Relaxed structures: K2NaAlF6

In K2NaAlF6, one Na atom in 4 was replaced by Li, Mg or Pb. All runs used one cell of 40 atoms, in which the atoms and the lattice relaxed.

Li substituting for Na in K2NaAlF6 (Fm-3m), 1 in 4, relaxed in r2SCAN (VASP):
{"group": "Pm-3m", "cell": {"a": 8.012}, "sites": [["Al", "1a", 0, 0, 0], ["Al", "3c", 0, 0.5, 0.5], ["F", "6e", 0, 0, 0.2257], ["F", "6f", 0.2308, 0.5, 0.5], ["F", "12h", 0, 0.2753, 0.5], ["K", "8g", 0.2514, 0.2514, 0.2514], ["Li", "1b", 0.5, 0.5, 0.5], ["Na", "3d", 0, 0, 0.5]]}

Li substituting for Na in K2NaAlF6 (Fm-3m), 1 in 4, relaxed in PBE (Quantum ESPRESSO):
{"group": "Pm-3m", "cell": {"a": 8.205}, "sites": [["Al", "1a", 0, 0, 0], ["Al", "3c", 0, 0.5, 0.5], ["F", "6e", 0, 0, 0.2239], ["F", "6f", 0.229, 0.5, 0.5], ["F", "12h", 0, 0.2772, 0.5], ["K", "8g", 0.2514, 0.2514, 0.2514], ["Li", "1b", 0.5, 0.5, 0.5], ["Na", "3d", 0, 0, 0.5]]}

Mg substituting for Na in K2NaAlF6 (Fm-3m), 1 in 4, spin-polarized, relaxed in r2SCAN (VASP):
{"group": "Pm-3m", "cell": {"a": 8.084}, "sites": [["Al", "1a", 0, 0, 0], ["Al", "3c", 0, 0.5, 0.5], ["F", "6e", 0, 0, 0.2243], ["F", "6f", 0.2364, 0.5, 0.5], ["F", "12h", 0, 0.2773, 0.5], ["K", "8g", 0.2458, 0.2458, 0.2458], ["Mg", "1b", 0.5, 0.5, 0.5], ["Na", "3d", 0, 0, 0.5]]}

Mg substituting for Na in K2NaAlF6 (Fm-3m), 1 in 4, spin-polarized, relaxed in PBE (Quantum ESPRESSO):
{"group": "Pm-3m", "cell": {"a": 8.266}, "sites": [["Al", "1a", 0, 0, 0], ["Al", "3c", 0, 0.5, 0.5], ["F", "6e", 0, 0, 0.2228], ["F", "6f", 0.2366, 0.5, 0.5], ["F", "12h", 0, 0.2792, 0.5], ["K", "8g", 0.2461, 0.2461, 0.2461], ["Mg", "1b", 0.5, 0.5, 0.5], ["Na", "3d", 0, 0, 0.5]]}

Pb substituting for Na in K2NaAlF6 (Fm-3m), 1 in 4, spin-polarized, relaxed in r2SCAN (VASP):
{"group": "Pm-3m", "cell": {"a": 8.323}, "sites": [["Al", "1a", 0, 0, 0], ["Al", "3c", 0, 0.5, 0.5], ["F", "6e", 0, 0, 0.2195], ["F", "6f", 0.2096, 0.5, 0.5], ["F", "12h", 0, 0.278, 0.5], ["K", "8g", 0.2442, 0.2442, 0.2442], ["Na", "3d", 0, 0, 0.5], ["Pb", "1b", 0.5, 0.5, 0.5]]}

Pb substituting for Na in K2NaAlF6 (Fm-3m), 1 in 4, spin-polarized, relaxed in PBE (Quantum ESPRESSO):
{"group": "Pm-3m", "cell": {"a": 8.504}, "sites": [["Al", "1a", 0, 0, 0], ["Al", "3c", 0, 0.5, 0.5], ["F", "6e", 0, 0, 0.218], ["F", "6f", 0.2104, 0.5, 0.5], ["F", "12h", 0, 0.2799, 0.5], ["K", "8g", 0.2438, 0.2438, 0.2438], ["Na", "3d", 0, 0, 0.5], ["Pb", "1b", 0.5, 0.5, 0.5]]}
